Computed properties of Ce2HfN2S2 (I4/mmm)

Ce2HfN2S2 was modelled from La2HfN2S2 (I4/mmm) by replacing La by Ce.

PBEsol: plane-wave DFT (VASP), gave the structure
PBEsol+SOC: plane-wave DFT (VASP), at the PBEsol geometry
MACE-MPA-0: machine-learned potential, relaxed for itself

Computing times, on virtual CPUs of a shared Intel Xeon server
Method | k-points | One run
PBEsol (VASP) | 9×9×9 | 3.1 min on 4 CPUs
PBEsol+SOC (VASP) | 9×9×9 | 5.1 min on 6 CPUs
TASK (VASP) | 9×9×9 | 4.8 min on 4 CPUs
r2SCAN (VASP) | 9×9×9 | 9.2 min on 4 CPUs
HSE06 (VASP) | 8×8×8 | 71 min on 16 CPUs
MACE-MPA-0 | n/a | under 1 s on 1 CPU
One run is the wall time to compute the 7-atom cell from scratch, at fixed geometry with those k-points, plus any analysis of its bands, orbitals and charges, which differs between methods. HSE06 (VASP) takes its exact exchange from every second k-point along each axis.

A machine-learned potential finds that this structure, once disturbed, distorts and gains at least 42 meV per atom. The formation energy's elemental references include the S8 molecule. PBEsol: Without U the 4f levels lie too near the Fermi level. PBEsol+SOC: Without U the 4f levels lie too near the Fermi level; the spins' axis needn't be the easy one; such a functional's orbital moments tend to be too small, by 30 to 50% in metallic Fe and Co and several times over in CoO; the orbital moments and any gap depend on which of an open shell's states the run finds, which needn't be the lowest. The spins were started parallel, and another order may lie lower. A review of the runs doubts the formation energy from HSE06 (VASP), as the reference from which the result counts may be unsound.

The crystal is tetragonal (I4/mmm). Its primitive cell in POSCAR format:
Ce2HfN2S2
1.0
0 -4.172 0
-4.172 0 0
2.086 -2.086 -7.0502
N S Ce Hf
2 2 2 1
Direct
0.5 0 0
0 0.5 0
0.1805 0.8195 0.639
0.8195 0.1805 0.361
0.3834 0.6166 0.2331
0.6166 0.3834 0.7669
0 0 0

Property | Method and value
Formation energy (eV/atom) | PBEsol gives −1.846, MACE-MPA-0 gives −1.833
Spin moment per atom (μB) | PBEsol gives 0.28, PBEsol+SOC gives 0.26
Volume per atom (Å³) | PBEsol gives 17.53, MACE-MPA-0 gives 18.02
Bulk modulus (GPa) | MACE-MPA-0 gives 100

It has no band gap in PBEsol, and the states at the Fermi level are mainly Ce f.

At 0 K, MACE-MPA-0 finds it unstable, with imaginary vibration in a supercell of 28 atoms (down to 209i cm⁻¹).